Relaxed structures: Gd2SiMoO8

In Gd2SiMoO8, every Mo atom was replaced by Cr or W. Each began in the structure of Gd2SiMoO8, and the atoms and the lattice relaxed within its symmetry.

Gd2SiCrO8 (I-4), held on the lattice of Gd2SiMoO8, spin-polarized, relaxed in PBEsol (VASP):
{"group": "I-4", "cell": {"a": 5.065, "c": 11.063}, "sites": [["Cr", "2a", 0, 0, 0], ["Gd", "2b", 0, 0, 0.5], ["Gd", "2c", 0, 0.5, 0.25], ["O", "8g", 0.1314, 0.2469, 0.0782], ["O", "8g", 0.135, 0.745, 0.6698], ["Si", "2d", 0, 0.5, 0.75]]}
